Relaxed structures: Zn7Se4S2Te

Shear strain was applied to Zn7Se4S2Te between [001] and [010]. The strain is the decrease of the right angle between them, in hundredths of a radian. Indices refer to the conventional cell of the ordered crystal (Cm). Only the atoms relaxed in the strained cells.

Zn7Se4S2Te (Cm), +1.8% shear strain between [001] and [010], relaxed in HSE06:
14
Lattice="-0.0362 -4.0229 0 5.672 0.051 0 2.8512 2.037 14.0839" pbc="T T T"
Te 1.374 -3.995 0.005
Se 4.23 -1.965 2.096
Zn 5.673 0.042 2.232
Zn 2.697 -1.996 4.038
S 1.419 0.017 4.101
Se 4.227 -1.964 5.989
Zn 5.685 0.044 6.002
Zn 2.826 -1.995 8.011
Se 7.081 0.072 8.044
Se 4.233 -1.964 10.033
Zn 5.68 0.045 10.095
Zn 2.697 -1.999 11.955
S 7.102 0.068 11.984
Zn 5.885 0.047 14.001

Zn7Se4S2Te (Cm), +1.8% shear strain between [001] and [010], relaxed in PBEsol:
14
Lattice="-0.0358 -3.9742 0 5.6011 0.0504 0 2.8155 2.0123 13.9108" pbc="T T T"
Te 1.356 -3.945 0.008
Se 4.175 -1.941 2.069
Zn 5.604 0.04 2.21
Zn 2.656 -1.974 3.986
S 1.403 0.018 4.054
Se 4.174 -1.94 5.911
Zn 5.614 0.043 5.928
Zn 2.792 -1.971 7.911
Se 6.992 0.072 7.947
Se 4.18 -1.939 9.91
Zn 5.61 0.044 9.975
Zn 2.659 -1.976 11.809
S 7.016 0.068 11.835
Zn 5.817 0.047 13.824

Zn7Se4S2Te (Cm), +1.8% shear strain between [001] and [010], relaxed in r2SCAN:
14
Lattice="-0.036 -3.9997 0 5.6352 0.0507 0.0001 2.8328 2.0252 13.9991" pbc="T T T"
Te 1.366 -3.972 0.005
Se 4.202 -1.954 2.086
Zn 5.637 0.041 2.221
Zn 2.676 -1.985 4.014
S 1.41 0.018 4.079
Se 4.2 -1.953 5.952
Zn 5.648 0.044 5.966
Zn 2.808 -1.984 7.962
Se 7.035 0.072 7.996
Se 4.206 -1.952 9.971
Zn 5.643 0.044 10.035
Zn 2.678 -1.988 11.882
S 7.056 0.068 11.909
Zn 5.851 0.047 13.916

Zn7Se4S2Te (Cm), +3.6% shear strain between [001] and [010], relaxed in HSE06:
14
Lattice="-0.0724 -4.0229 0 5.672 0.1021 0 2.8693 2.0624 14.0839" pbc="T T T"
Te 1.338 -3.968 0.005
Se 4.211 -1.918 2.096
Zn 5.673 0.083 2.232
Zn 2.679 -1.981 4.038
S 1.418 0.035 4.101
Se 4.209 -1.917 5.989
Zn 5.685 0.089 6.002
Zn 2.809 -1.978 8.012
Se 7.081 0.144 8.044
Se 4.215 -1.916 10.033
Zn 5.681 0.09 10.095
Zn 2.679 -1.987 11.955
S 7.102 0.137 11.984
Zn 5.885 0.094 14.001

Zn7Se4S2Te (Cm), +3.6% shear strain between [001] and [010], relaxed in PBEsol:
14
Lattice="-0.0715 -3.9742 0 5.6011 0.1008 0 2.8334 2.0375 13.9108" pbc="T T T"
Te 1.32 -3.917 0.008
Se 4.157 -1.895 2.069
Zn 5.604 0.08 2.21
Zn 2.638 -1.96 3.986
S 1.403 0.035 4.054
Se 4.156 -1.893 5.911
Zn 5.614 0.087 5.928
Zn 2.774 -1.956 7.911
Se 6.992 0.143 7.947
Se 4.162 -1.891 9.91
Zn 5.61 0.088 9.975
Zn 2.642 -1.965 11.81
S 7.016 0.136 11.835
Zn 5.817 0.095 13.824

Zn7Se4S2Te (Cm), +3.6% shear strain between [001] and [010], relaxed in r2SCAN:
14
Lattice="-0.072 -3.9997 0 5.6352 0.1015 0.0001 2.8508 2.0505 13.9991" pbc="T T T"
Te 1.33 -3.944 0.005
Se 4.184 -1.907 2.086
Zn 5.638 0.082 2.221
Zn 2.658 -1.971 4.015
S 1.41 0.035 4.079
Se 4.182 -1.906 5.952
Zn 5.648 0.088 5.966
Zn 2.79 -1.967 7.962
Se 7.035 0.144 7.996
Se 4.187 -1.904 9.971
Zn 5.644 0.089 10.034
Zn 2.66 -1.976 11.882
S 7.056 0.137 11.909
Zn 5.851 0.094 13.916

Zn7Se4S2Te (Cm), +5.4% shear strain between [001] and [010], relaxed in HSE06:
14
Lattice="-0.1087 -4.0229 0 5.672 0.1531 0 2.8874 2.0879 14.0839" pbc="T T T"
Te 1.301 -3.941 0.005
Se 4.192 -1.872 2.096
Zn 5.674 0.125 2.231
Zn 2.662 -1.966 4.038
S 1.417 0.052 4.101
Se 4.19 -1.87 5.989
Zn 5.686 0.133 6.002
Zn 2.791 -1.962 8.012
Se 7.081 0.216 8.044
Se 4.196 -1.869 10.033
Zn 5.681 0.134 10.095
Zn 2.662 -1.975 11.955
S 7.101 0.205 11.984
Zn 5.886 0.141 14.002

Zn7Se4S2Te (Cm), +5.4% shear strain between [001] and [010], relaxed in PBEsol:
14
Lattice="-0.1073 -3.9742 0 5.6011 0.1512 0 2.8513 2.0626 13.9108" pbc="T T T"
Te 1.283 -3.888 0.007
Se 4.139 -1.849 2.069
Zn 5.604 0.12 2.21
Zn 2.621 -1.947 3.986
S 1.402 0.053 4.054
Se 4.137 -1.845 5.911
Zn 5.615 0.13 5.928
Zn 2.757 -1.94 7.911
Se 6.991 0.215 7.947
Se 4.143 -1.843 9.91
Zn 5.611 0.131 9.974
Zn 2.624 -1.955 11.81
S 7.015 0.203 11.835
Zn 5.818 0.142 13.824

Zn7Se4S2Te (Cm), +5.4% shear strain between [001] and [010], relaxed in r2SCAN:
14
Lattice="-0.108 -3.9997 0 5.6352 0.1522 0.0001 2.8688 2.0759 13.9991" pbc="T T T"
Te 1.293 -3.917 0.005
Se 4.165 -1.861 2.086
Zn 5.638 0.123 2.22
Zn 2.641 -1.957 4.015
S 1.409 0.053 4.078
Se 4.163 -1.859 5.952
Zn 5.649 0.132 5.966
Zn 2.773 -1.951 7.962
Se 7.035 0.216 7.996
Se 4.169 -1.857 9.972
Zn 5.644 0.133 10.034
Zn 2.642 -1.964 11.882
S 7.056 0.205 11.909
Zn 5.852 0.141 13.916
